Relaxed structures: NaLuPd6O8

One point defect at a time was put into NaLuPd6O8: O vacancy; Pd interstitial. The perfect cell has 32 atoms. Its lattice was held, and the atoms relaxed.

NaLuPd6O8 (Pm-3), relaxed in BEEF-vdW (VASP):
{"group": "Pm-3", "cell": {"a": 5.844}, "sites": [["Lu", "1b", 0.5, 0.5, 0.5], ["Na", "1a", 0, 0, 0], ["O", "8i", 0.2625, 0.2625, 0.2625], ["Pd", "6f", 0, 0.5, 0.2501]]}

A neutral O vacancy in NaLuPd6O8 (Pm-3), 32-atom cell, relaxed in r2SCAN (our DFT code):
{"group": "R3", "cell": {"a": 8.121, "c": 19.892}, "sites": [["Lu", "3a", 0, 0, 0.2582], ["Lu", "3a", 0, 0, 0.7507], ["Na", "3a", 0, 0, 0.4985], ["Na", "3a", 0, 0, 0.9935], ["O", "3a", 0, 0, 0.3728], ["O", "3a", 0, 0, 0.6293], ["O", "3a", 0, 0, 0.868], ["O", "9b", 0.0118, 0.5067, 0.3762], ["O", "9b", 0.0325, 0.5188, 0.8771], ["O", "9b", 0.1712, 0.3448, 0.9575], ["O", "9b", 0.1746, 0.3504, 0.4566], ["Pd", "9b", 0.0059, 0.7531, 0.8736], ["Pd", "9b", 0.0822, 0.6689, 0.0435], ["Pd", "9b", 0.0825, 0.4158, 0.2908], ["Pd", "9b", 0.111, 0.4426, 0.7907]]}

A neutral O vacancy in NaLuPd6O8 (Pm-3), 32-atom cell, relaxed in PBEsol (our DFT code):
{"group": "R3", "cell": {"a": 8.077, "c": 19.785}, "sites": [["Lu", "3a", 0, 0, 0.257], ["Lu", "3a", 0, 0, 0.7507], ["Na", "3a", 0, 0, 0.4988], ["Na", "3a", 0, 0, 0.9945], ["O", "3a", 0, 0, 0.3722], ["O", "3a", 0, 0, 0.6294], ["O", "3a", 0, 0, 0.8679], ["O", "9b", 0.0115, 0.5065, 0.3765], ["O", "9b", 0.03, 0.5171, 0.8771], ["O", "9b", 0.1715, 0.3444, 0.9574], ["O", "9b", 0.1729, 0.3495, 0.4566], ["Pd", "9b", 0, 0.251, 0.6243], ["Pd", "9b", 0.005, 0.7525, 0.8736], ["Pd", "9b", 0.0821, 0.6682, 0.0432], ["Pd", "9b", 0.1108, 0.4424, 0.791]]}

A neutral O vacancy in NaLuPd6O8 (Pm-3), 32-atom cell, relaxed in BEEF-vdW (VASP):
{"group": "R3", "cell": {"a": 8.265, "c": 20.244}, "sites": [["Lu", "3a", 0, 0, 0.2592], ["Lu", "3a", 0, 0, 0.7509], ["Na", "3a", 0, 0, 0.4987], ["Na", "3a", 0, 0, 0.9928], ["O", "3a", 0, 0, 0.3726], ["O", "3a", 0, 0, 0.6293], ["O", "3a", 0, 0, 0.8673], ["O", "9b", 0.0137, 0.5072, 0.3764], ["O", "9b", 0.0363, 0.5208, 0.8771], ["O", "9b", 0.1714, 0.3456, 0.9576], ["O", "9b", 0.1744, 0.8228, 0.4565], ["Pd", "9b", 0.007, 0.7533, 0.8736], ["Pd", "9b", 0.0818, 0.6695, 0.0437], ["Pd", "9b", 0.0827, 0.4158, 0.2906], ["Pd", "9b", 0.1101, 0.4417, 0.7905]]}

A neutral Pd interstitial in NaLuPd6O8 (Pm-3), 32-atom cell, relaxed in r2SCAN (our DFT code):
{"group": "Fmm2", "cell": {"a": 11.485, "b": 11.485, "c": 11.485}, "sites": [["Lu", "8d", 0.2369, 0, 0.007], ["Na", "8c", 0, 0.2247, 0.7236], ["O", "16e", 0.1223, 0.1215, 0.8787], ["O", "16e", 0.1281, 0.1214, 0.1268], ["O", "16e", 0.1335, 0.1169, 0.6144], ["O", "16e", 0.1643, 0.1214, 0.3905], ["Pd", "4a", 0, 0, 0.1387], ["Pd", "4a", 0, 0, 0.6151], ["Pd", "4a", 0, 0, 0.8768], ["Pd", "8c", 0, 0.1055, 0.3748], ["Pd", "16e", 0.131, 0.2472, 0.002], ["Pd", "16e", 0.2413, 0.1263, 0.7502]]}

A neutral Pd interstitial in NaLuPd6O8 (Pm-3), 32-atom cell, relaxed in PBEsol (our DFT code):
{"group": "Fmm2", "cell": {"a": 11.423, "b": 11.423, "c": 11.423}, "sites": [["Lu", "8d", 0.236, 0, 0.0073], ["Na", "8c", 0, 0.2247, 0.7238], ["O", "16e", 0.1225, 0.1215, 0.8784], ["O", "16e", 0.1277, 0.1219, 0.1273], ["O", "16e", 0.1339, 0.1167, 0.6141], ["O", "16e", 0.1642, 0.1214, 0.3903], ["Pd", "4a", 0, 0, 0.1397], ["Pd", "4a", 0, 0, 0.6144], ["Pd", "4a", 0, 0, 0.8769], ["Pd", "8c", 0, 0.1057, 0.3756], ["Pd", "16e", 0.1313, 0.2472, 0.0019], ["Pd", "16e", 0.2416, 0.1262, 0.7498]]}

A neutral Pd interstitial in NaLuPd6O8 (Pm-3), 32-atom cell, relaxed in BEEF-vdW (VASP):
{"group": "Fmm2", "cell": {"a": 11.688, "b": 11.688, "c": 11.688}, "sites": [["Lu", "8d", 0.2379, 0, 0.0071], ["Na", "8c", 0, 0.2243, 0.7236], ["O", "16e", 0.123, 0.1206, 0.8794], ["O", "16e", 0.1289, 0.1206, 0.1258], ["O", "16e", 0.1341, 0.1167, 0.6146], ["O", "16e", 0.1636, 0.1209, 0.3904], ["Pd", "4a", 0, 0, 0.138], ["Pd", "4a", 0, 0, 0.6155], ["Pd", "4a", 0, 0, 0.877], ["Pd", "8c", 0, 0.1055, 0.3749], ["Pd", "16e", 0.131, 0.2472, 0.0019], ["Pd", "16e", 0.2417, 0.1262, 0.7504]]}
